Ca3GaAl2Sb (Imm2)

The starting structure is that of Ca3Al2Si2 (Immm), with Si replaced by equal parts of Ga and Sb in one ordered arrangement.

Method
The geometry is from PBE (420 eV cutoff) under symmetry constraints. Values from the machine-learned potential SevenNet-l3i5 follow a separate relaxation.

Computing times, on virtual CPUs of a shared Intel Xeon (Granite Rapids) server
Method | k-points | One run
PBE | 8×8×8 | 54 s on 1 CPU
r2SCAN+D3(BJ)-ATM | 8×8×8 | 4 min on 1 CPU
SevenNet-l3i5 | n/a | under 1 s on 1 CPU
One run is the wall time to compute the 7-atom cell from scratch, at fixed geometry with those k-points, plus any analysis of its bands, orbitals and charges, which differs between methods.

The density of states is a broadened average over interpolated bands, and can be 20% or more from the value at the Fermi level itself.

Structure
Orthorhombic, Imm2 (No. 44), with a = 4.307 Å, b = 4.575 Å, c = 19.188 Å
Al 2b (0, 1/2, 0.0708), 2b (1/2, 0, 0.4392)
Ca 2b (1/2, 0, 0.0053), 2a (0, 0, 0.8105), 2a (0, 0, 0.1813)
Ga 2a (0, 0, 0.6424)
Sb 2a (0, 0, 0.3506)

Properties
Property | PBE | SevenNet-l3i5
Formation energy (eV/atom) | −0.488 | −0.494
Volume per atom (Å³) | 27.01 | 27.06
Bulk modulus (GPa) | 41 | 39
Density of states at E_F (states/eV per atom) | 0.37 | n/a
Shear modulus (GPa) | 27 | 18
Debye temperature from elasticity (K) | 318 | 261
Highest phonon at Γ (cm⁻¹) | 378 | 347

It has no band gap in PBE.

Stability
At 0 K, PBE finds no imaginary vibration at the zone centre.